Relaxed structures: Sc5Ag4Zn

Films of Sc5Ag4Zn with (101) faces were cut to different thicknesses. Each has the bulk's composition, and bare surfaces. Indices refer to the conventional cell of the ordered crystal (P4/mmm). On the cubic axes of the simpler crystal in which Zn and Ag aren't told apart, (101) is of the type {510}. The in-plane lattice was held at the bulk's, and all atoms relaxed.

Sc5Ag4Zn (P4/mmm), relaxed in r2SCAN+D3(BJ)-ATM:
{"group": "P4/mmm", "cell": {"a": 3.389, "c": 16.881}, "sites": [["Ag", "2h", 0.5, 0.5, 0.101], ["Ag", "2h", 0.5, 0.5, 0.3043], ["Sc", "1a", 0, 0, 0], ["Sc", "2g", 0, 0, 0.2018], ["Sc", "2g", 0, 0, 0.4049], ["Zn", "1d", 0.5, 0.5, 0.5]]}

The (101) surface of Sc5Ag4Zn (P4/mmm), 6.6 Å film, relaxed in r2SCAN:
20
Lattice="17.293 0 0 0 3.4038 0 0 0 18.9858" pbc="T T F"
Ag 1.419 1.702 6.493
Sc 9.649 0 6.879
Ag 4.309 1.702 6.86
Sc 13.11 0 7.428
Sc 16.676 0 7.827
Zn 8.194 1.702 8.344
Sc 2.619 0 8.451
Sc 6.021 0 8.601
Ag 11.097 1.702 8.557
Ag 14.756 1.702 8.984
Ag 0.516 1.702 10.001
Sc 9.252 0 10.385
Ag 4.176 1.702 10.429
Sc 12.653 0 10.534
Zn 7.078 1.702 10.642
Sc 15.889 0 11.158
Sc 2.163 0 11.558
Sc 5.623 0 12.107
Ag 10.964 1.702 12.126
Ag 13.854 1.702 12.493

The (101) surface of Sc5Ag4Zn (P4/mmm), 6.6 Å film, relaxed in PBEsol:
20
Lattice="17.0977 0 0 0 3.3743 0 0 0 18.9858" pbc="T T F"
Sc 9.527 0 6.593
Ag 1.725 1.687 6.764
Sc 13.153 0 7.169
Ag 4.64 1.687 7.351
Sc 16.649 0 7.871
Zn 7.717 1.687 7.863
Ag 11.12 1.687 8.116
Sc 2.7 0 8.767
Ag 14.63 1.687 8.883
Sc 5.961 0 9.228
Sc 9.139 0 9.757
Ag 0.47 1.687 10.103
Sc 12.4 0 10.219
Ag 3.98 1.687 10.869
Sc 15.548 0 11.114
Zn 7.383 1.687 11.123
Ag 10.459 1.687 11.635
Sc 1.947 0 11.817
Ag 13.375 1.687 12.222
Sc 5.573 0 12.393

The (101) surface of Sc5Ag4Zn (P4/mmm), 6.6 Å film, relaxed in r2SCAN+D3(BJ)-ATM:
20
Lattice="17.2185 0 0 0 3.3893 0 0 0 18.9858" pbc="T T F"
Ag 1.412 1.695 6.492
Sc 9.608 0 6.873
Ag 4.297 1.695 6.858
Sc 13.052 0 7.43
Sc 16.601 0 7.824
Zn 8.162 1.695 8.347
Sc 2.609 0 8.451
Sc 5.994 0 8.598
Ag 11.045 1.695 8.571
Ag 14.69 1.695 8.997
Ag 0.516 1.695 9.989
Sc 9.213 0 10.388
Ag 4.162 1.695 10.415
Sc 12.598 0 10.535
Zn 7.044 1.695 10.639
Sc 15.824 0 11.162
Sc 2.154 0 11.556
Sc 5.599 0 12.113
Ag 10.91 1.695 12.128
Ag 13.795 1.695 12.494

The (101) surface of Sc5Ag4Zn (P4/mmm), 9.9 Å film, relaxed in r2SCAN:
30
Lattice="17.293 0 0 0 3.4038 0 0 0 22.2937" pbc="T T F"
Ag 1.69 1.702 6.607
Sc 9.718 0 6.665
Ag 4.685 1.702 7.22
Sc 13.246 0 7.267
Sc 16.763 0 7.774
Zn 7.836 1.702 7.84
Ag 11.223 1.702 8.381
Sc 2.704 0 8.617
Ag 14.787 1.702 8.978
Sc 6.012 0 9.176
Sc 9.197 0 9.79
Ag 0.626 1.702 9.85
Sc 12.643 0 10.421
Ag 4.021 1.702 10.622
Sc 15.946 0 11.147
Zn 7.299 1.702 11.147
Ag 10.578 1.702 11.672
Sc 1.956 0 11.873
Ag 13.973 1.702 12.444
Sc 5.402 0 12.504
Sc 8.586 0 13.117
Ag 17.105 1.702 13.315
Sc 11.895 0 13.676
Ag 3.376 1.702 13.913
Sc 15.129 0 14.52
Zn 6.763 1.702 14.453
Sc 1.353 0 15.027
Ag 9.914 1.702 15.074
Sc 4.881 0 15.629
Ag 12.909 1.702 15.686

The (101) surface of Sc5Ag4Zn (P4/mmm), 9.9 Å film, relaxed in PBEsol:
30
Lattice="17.0977 0 0 0 3.3743 0 0 0 22.2937" pbc="T T F"
Sc 9.632 0 6.689
Ag 1.689 1.687 6.673
Sc 13.106 0 7.296
Ag 4.647 1.687 7.27
Sc 16.587 0 7.789
Zn 7.697 1.687 7.823
Ag 11.101 1.687 8.435
Sc 2.694 0 8.657
Ag 14.623 1.687 9.013
Sc 5.923 0 9.214
Sc 9.063 0 9.757
Ag 0.622 1.687 9.856
Sc 12.508 0 10.421
Ag 3.981 1.687 10.677
Sc 15.766 0 11.147
Zn 7.217 1.687 11.147
Ag 10.453 1.687 11.617
Sc 1.926 0 11.873
Ag 13.812 1.687 12.438
Sc 5.371 0 12.537
Sc 8.511 0 13.079
Ag 16.908 1.687 13.281
Sc 11.74 0 13.636
Ag 3.333 1.687 13.859
Sc 14.945 0 14.505
Zn 6.737 1.687 14.471
Sc 1.328 0 14.998
Ag 9.787 1.687 15.024
Sc 4.801 0 15.605
Ag 12.745 1.687 15.621

The (101) surface of Sc5Ag4Zn (P4/mmm), 9.9 Å film, relaxed in r2SCAN+D3(BJ)-ATM:
30
Lattice="17.2185 0 0 0 3.3893 0 0 0 22.2937" pbc="T T F"
Ag 1.69 1.695 6.613
Sc 9.675 0 6.669
Ag 4.681 1.695 7.227
Sc 13.193 0 7.267
Sc 16.693 0 7.773
Zn 7.786 1.695 7.838
Ag 11.177 1.695 8.399
Sc 2.697 0 8.625
Ag 14.723 1.695 8.991
Sc 5.981 0 9.192
Sc 9.149 0 9.784
Ag 0.626 1.695 9.855
Sc 12.592 0 10.42
Ag 4.001 1.695 10.636
Sc 15.877 0 11.147
Zn 7.268 1.695 11.147
Ag 10.535 1.695 11.657
Sc 1.944 0 11.873
Ag 13.91 1.695 12.439
Sc 5.387 0 12.509
Sc 8.555 0 13.102
Ag 17.031 1.695 13.303
Sc 11.839 0 13.668
Ag 3.359 1.695 13.895
Sc 15.061 0 14.52
Zn 6.75 1.695 14.456
Sc 1.343 0 15.027
Ag 9.855 1.695 15.067
Sc 4.861 0 15.625
Ag 12.846 1.695 15.681

The (101) surface of Sc5Ag4Zn (P4/mmm), 13.2 Å film, relaxed in r2SCAN:
40
Lattice="17.293 0 0 0 3.4038 0 0 0 25.6017" pbc="T T F"
Ag 1.676 1.702 6.528
Sc 9.684 0 6.676
Ag 4.673 1.702 7.171
Sc 13.206 0 7.252
Sc 16.779 0 7.732
Zn 7.906 1.702 7.941
Ag 11.206 1.702 8.367
Sc 2.698 0 8.553
Ag 14.79 1.702 8.856
Sc 6.013 0 9.128
Sc 9.265 0 9.866
Ag 0.587 1.702 9.865
Sc 12.639 0 10.434
Ag 4.052 1.702 10.602
Sc 15.868 0 11.074
Zn 7.273 1.702 11.094
Sc 1.983 0 11.79
Ag 10.609 1.702 11.855
Sc 5.395 0 12.509
Ag 13.935 1.702 12.576
Ag 17.283 1.702 13.026
Sc 8.531 0 13.093
Ag 3.317 1.702 13.747
Sc 11.942 0 13.812
Sc 15.35 0 14.528
Zn 6.653 1.702 14.508
Ag 9.874 1.702 15
Sc 1.287 0 15.168
Sc 4.66 0 15.735
Ag 13.339 1.702 15.737
Sc 7.913 0 16.473
Ag 16.429 1.702 16.746
Sc 11.227 0 17.049
Ag 2.719 1.702 17.234
Zn 6.019 1.702 17.66
Sc 14.439 0 17.87
Sc 0.719 0 18.349
Ag 9.252 1.702 18.43
Sc 4.242 0 18.925
Ag 12.249 1.702 19.074

The (101) surface of Sc5Ag4Zn (P4/mmm), 13.2 Å film, relaxed in PBEsol:
40
Lattice="17.0977 0 0 0 3.3743 0 0 0 25.6017" pbc="T T F"
Ag 1.67 1.687 6.62
Sc 9.618 0 6.72
Ag 4.642 1.687 7.245
Sc 13.069 0 7.293
Sc 16.601 0 7.787
Zn 7.754 1.687 7.896
Ag 11.099 1.687 8.461
Sc 2.683 0 8.612
Ag 14.614 1.687 8.916
Sc 5.93 0 9.183
Sc 9.111 0 9.841
Ag 0.612 1.687 9.905
Sc 12.506 0 10.454
Ag 3.992 1.687 10.642
Sc 15.705 0 11.091
Zn 7.181 1.687 11.13
Sc 1.967 0 11.844
Ag 10.468 1.687 11.799
Sc 5.328 0 12.533
Ag 13.795 1.687 12.562
Ag 17.071 1.687 13.039
Sc 8.44 0 13.068
Sc 11.801 0 13.757
Ag 3.3 1.687 13.803
Sc 15.161 0 14.51
Zn 6.587 1.687 14.472
Ag 9.776 1.687 14.96
Sc 1.262 0 15.147
Ag 13.156 1.687 15.697
Sc 4.657 0 15.76
Sc 7.838 0 16.419
Ag 16.252 1.687 16.685
Sc 11.085 0 16.99
Ag 2.669 1.687 17.141
Zn 6.014 1.687 17.706
Sc 14.265 0 17.815
Sc 0.699 0 18.309
Ag 9.126 1.687 18.357
Sc 4.15 0 18.882
Ag 12.098 1.687 18.981

The (101) surface of Sc5Ag4Zn (P4/mmm), 13.2 Å film, relaxed in r2SCAN+D3(BJ)-ATM:
40
Lattice="17.2185 0 0 0 3.3893 0 0 0 25.6017" pbc="T T F"
Ag 1.672 1.695 6.545
Sc 9.644 0 6.685
Ag 4.671 1.695 7.185
Sc 13.148 0 7.258
Sc 16.705 0 7.746
Zn 7.854 1.695 7.936
Ag 11.159 1.695 8.402
Sc 2.69 0 8.567
Ag 14.716 1.695 8.877
Sc 5.982 0 9.15
Sc 9.21 0 9.866
Ag 0.593 1.695 9.878
Sc 12.587 0 10.441
Ag 4.03 1.695 10.614
Sc 15.802 0 11.08
Zn 7.236 1.695 11.108
Sc 1.976 0 11.803
Ag 10.561 1.695 11.842
Sc 5.37 0 12.516
Ag 13.879 1.695 12.573
Ag 17.205 1.695 13.029
Sc 8.495 0 13.086
Sc 11.89 0 13.799
Ag 3.305 1.695 13.76
Sc 15.282 0 14.522
Zn 6.629 1.695 14.494
Ag 9.835 1.695 14.988
Sc 1.278 0 15.16
Sc 4.655 0 15.736
Ag 13.273 1.695 15.724
Sc 7.883 0 16.452
Ag 16.368 1.695 16.725
Sc 11.176 0 17.035
Ag 2.706 1.695 17.2
Zn 6.011 1.695 17.666
Sc 14.379 0 17.855
Sc 0.717 0 18.344
Ag 9.195 1.695 18.416
Sc 4.221 0 18.917
Ag 12.194 1.695 19.057
